Computed properties of Ge2InGaTe5 (R3m)

Ge2InGaTe5 was built from Ge2BiSbTe5 (R3m; itself made from Ge2Bi2Te5 by substitution) by replacing Sb by Ga, then replacing Bi by In.

Method
The geometry is from rev-vdW-DF2 (Quantum ESPRESSO, 50 Ry cutoff) under symmetry constraints. Values from LDA (VASP) follow a separate relaxation.

Computing times, on virtual CPUs of a shared server
Method | k-points | One run
rev-vdW-DF2 (Quantum ESPRESSO) | 8×8×8 | 8.1 min on 16 CPUs
LDA (VASP) | 8×8×8 | not given
MS2 (VASP) | 8×8×8 | not given
One run is the wall time to compute the 9-atom cell from scratch, at fixed geometry with those k-points, plus any analysis of its bands, orbitals and charges, which differs between methods.

The density of states is a broadened average over interpolated bands, and can be 20% or more from the value at the Fermi level itself.

Properties
Formation energy (eV/atom): rev-vdW-DF2 gives −0.168, LDA gives −0.163
Volume per atom (Å³): rev-vdW-DF2 gives 28.41, LDA gives 26.66
Density of states at E_F (states/eV per atom): rev-vdW-DF2 gives 0.30, LDA gives 0.27

It has no band gap in rev-vdW-DF2, and the states at the Fermi level are mainly Te p.

Stability
At 0 K, local-orbital LDA in the program CP2K finds no imaginary vibration at the zone centre.

Structure
The crystal is trigonal (R3m). Its primitive cell in extended XYZ format, in Å:
9
Lattice="2.0807 3.6038 0 -2.0807 3.6038 0 0 -2.4026 17.0481" pbc="T T T"
Ge 0 4.805 12.455
Ge 0 2.403 8.752
Ga 0 4.805 1.215
Te 0 2.403 3.181
Te 0 0 10.269
Te 0 4.805 6.738
Te 0 4.805 16.896
Te 0 2.403 13.912
In 0 0 5.004